Relaxed structures: Cd5HgS6

In Cd5HgS6, one S atom in 18 (site 1 of 6) was replaced by P, As or Sb. All runs used one cell of 36 atoms, in which the atoms and the lattice relaxed.

P substituting for S (site 1 of 6) in Cd5HgS6 (P3m1), 1 in 18, spin-polarized, relaxed in PBEsol:
{"group": "P31m", "cell": {"a": 7.138, "c": 20.247}, "sites": [["Cd", "1a", 0, 0, 0.1688], ["Cd", "1a", 0, 0, 0.4983], ["Cd", "2b", "1/3", "2/3", 0.1675], ["Cd", "2b", "1/3", "2/3", 0.5004], ["Cd", "3c", 0, 0.3273, 0.3335], ["Cd", "3c", 0, 0.3322, 0.6655], ["Cd", "3c", 0, 0.3347, 0.0006], ["Hg", "1a", 0, 0, 0.835], ["Hg", "2b", "1/3", "2/3", 0.8334], ["P", "1a", 0, 0, 0.2912], ["S", "1a", 0, 0, 0.6238], ["S", "1a", 0, 0, 0.9599], ["S", "2b", "1/3", "2/3", 0.2929], ["S", "2b", "1/3", "2/3", 0.6253], ["S", "2b", "1/3", "2/3", 0.9586], ["S", "3c", 0, 0.3325, 0.7905], ["S", "3c", 0, 0.3345, 0.1248], ["S", "3c", 0, 0.3354, 0.4591]]}

As substituting for S (site 1 of 6) in Cd5HgS6 (P3m1), 1 in 18, relaxed in PBEsol:
{"group": "P31m", "cell": {"a": 7.148, "c": 20.315}, "sites": [["As", "1a", 0, 0, 0.7102], ["Cd", "1a", 0, 0, 0.5015], ["Cd", "1a", 0, 0, 0.8363], ["Cd", "2b", "1/3", "2/3", 0.4975], ["Cd", "2b", "1/3", "2/3", 0.8334], ["Cd", "3c", 0, 0.6639, 0.0006], ["Cd", "3c", 0, 0.664, 0.6642], ["Cd", "3c", 0, 0.6689, 0.3338], ["Hg", "1a", 0, 0, 0.1642], ["Hg", "2b", "1/3", "2/3", 0.1676], ["S", "1a", 0, 0, 0.0397], ["S", "1a", 0, 0, 0.3764], ["S", "2b", "1/3", "2/3", 0.0424], ["S", "2b", "1/3", "2/3", 0.3734], ["S", "2b", "1/3", "2/3", 0.7077], ["S", "3c", 0, 0.6632, 0.8765], ["S", "3c", 0, 0.6634, 0.5395], ["S", "3c", 0, 0.6685, 0.2094]]}

Sb substituting for S (site 1 of 6) in Cd5HgS6 (P3m1), 1 in 18, relaxed in PBEsol:
{"group": "P31m", "cell": {"a": 7.169, "c": 20.421}, "sites": [["Cd", "1a", 0, 0, 0.1553], ["Cd", "1a", 0, 0, 0.4981], ["Cd", "2b", "1/3", "2/3", 0.1653], ["Cd", "2b", "1/3", "2/3", 0.5059], ["Cd", "3c", 0, 0.3289, 0.667], ["Cd", "3c", 0, 0.3388, 0.9973], ["Cd", "3c", 0, 0.3522, 0.3396], ["Hg", "1a", 0, 0, 0.8372], ["Hg", "2b", "1/3", "2/3", 0.8307], ["S", "1a", 0, 0, 0.6231], ["S", "1a", 0, 0, 0.9609], ["S", "2b", "1/3", "2/3", 0.2914], ["S", "2b", "1/3", "2/3", 0.629], ["S", "2b", "1/3", "2/3", 0.9556], ["S", "3c", 0, 0.3298, 0.7907], ["S", "3c", 0, 0.3393, 0.4631], ["S", "3c", 0, 0.3407, 0.121], ["Sb", "1a", 0, 0, 0.2883]]}
